Relaxed structures: BaS

In BaS, a fraction x of the S atoms was replaced by Te. Every composition used one cell of 8 atoms with 4 of these sites, and the atoms and the lattice relaxed.

BaS (Fm-3m), relaxed in r2SCAN+D3(BJ) (VASP):
{"group": "Fm-3m", "cell": {"a": 6.392}, "sites": [["Ba", "4a", 0, 0, 0], ["S", "4b", 0, 0, 0.5]]}

Ba4TeS3 (Pm-3m), relaxed in PBEsol (VASP):
{"group": "Pm-3m", "cell": {"a": 6.513}, "sites": [["Ba", "1a", 0, 0, 0], ["Ba", "3c", 0, 0.5, 0.5], ["S", "3d", 0, 0, 0.5], ["Te", "1b", 0.5, 0.5, 0.5]]}

Ba4TeS3 (Pm-3m), relaxed in PBE (GPAW):
{"group": "Pm-3m", "cell": {"a": 6.632}, "sites": [["Ba", "1a", 0, 0, 0], ["Ba", "3c", 0, 0.5, 0.5], ["S", "3d", 0, 0, 0.5], ["Te", "1b", 0.5, 0.5, 0.5]]}

Ba4TeS3 (Pm-3m), relaxed in r2SCAN+D3(BJ) (VASP):
{"group": "Pm-3m", "cell": {"a": 6.578}, "sites": [["Ba", "1a", 0, 0, 0], ["Ba", "3c", 0, 0.5, 0.5], ["S", "3d", 0, 0, 0.5], ["Te", "1b", 0.5, 0.5, 0.5]]}

Ba4TeS3 (Pm-3m), relaxed in revPBE (SIESTA):
{"group": "Pm-3m", "cell": {"a": 6.689}, "sites": [["Ba", "1a", 0, 0, 0], ["Ba", "3c", 0, 0.5, 0.5], ["S", "3d", 0, 0, 0.5], ["Te", "1b", 0.5, 0.5, 0.5]]}

Ba2TeS (P4/mmm), relaxed in PBEsol (VASP):
{"group": "P4/mmm", "cell": {"a": 4.717, "c": 6.679}, "sites": [["Ba", "1a", 0, 0, 0], ["Ba", "1d", 0.5, 0.5, 0.5], ["S", "1c", 0.5, 0.5, 0], ["Te", "1b", 0, 0, 0.5]]}

Ba2TeS (P4/mmm), relaxed in r2SCAN+D3(BJ) (VASP):
{"group": "P4/mmm", "cell": {"a": 4.767, "c": 6.746}, "sites": [["Ba", "1a", 0, 0, 0], ["Ba", "1d", 0.5, 0.5, 0.5], ["S", "1c", 0.5, 0.5, 0], ["Te", "1b", 0, 0, 0.5]]}

Ba2TeS (P4/mmm), relaxed in revPBE (SIESTA):
{"group": "P4/mmm", "cell": {"a": 4.843, "c": 6.857}, "sites": [["Ba", "1a", 0, 0, 0], ["Ba", "1d", 0.5, 0.5, 0.5], ["S", "1c", 0.5, 0.5, 0], ["Te", "1b", 0, 0, 0.5]]}

Ba4Te3S (Pm-3m), relaxed in PBEsol (VASP):
{"group": "Pm-3m", "cell": {"a": 6.817}, "sites": [["Ba", "1b", 0.5, 0.5, 0.5], ["Ba", "3d", 0, 0, 0.5], ["S", "1a", 0, 0, 0], ["Te", "3c", 0, 0.5, 0.5]]}

Ba4Te3S (Pm-3m), relaxed in r2SCAN+D3(BJ) (VASP):
{"group": "Pm-3m", "cell": {"a": 6.89}, "sites": [["Ba", "1b", 0.5, 0.5, 0.5], ["Ba", "3d", 0, 0, 0.5], ["S", "1a", 0, 0, 0], ["Te", "3c", 0, 0.5, 0.5]]}

Ba4Te3S (Pm-3m), relaxed in revPBE (SIESTA):
{"group": "Pm-3m", "cell": {"a": 6.997}, "sites": [["Ba", "1b", 0.5, 0.5, 0.5], ["Ba", "3d", 0, 0, 0.5], ["S", "1a", 0, 0, 0], ["Te", "3c", 0, 0.5, 0.5]]}

BaTe (Fm-3m), relaxed in r2SCAN+D3(BJ) (VASP):
{"group": "Fm-3m", "cell": {"a": 7.021}, "sites": [["Ba", "4a", 0, 0, 0], ["Te", "4b", 0, 0, 0.5]]}

BaTe (Fm-3m), relaxed in revPBE (SIESTA):
{"group": "Fm-3m", "cell": {"a": 7.133}, "sites": [["Ba", "4a", 0, 0, 0], ["Te", "4b", 0, 0, 0.5]]}
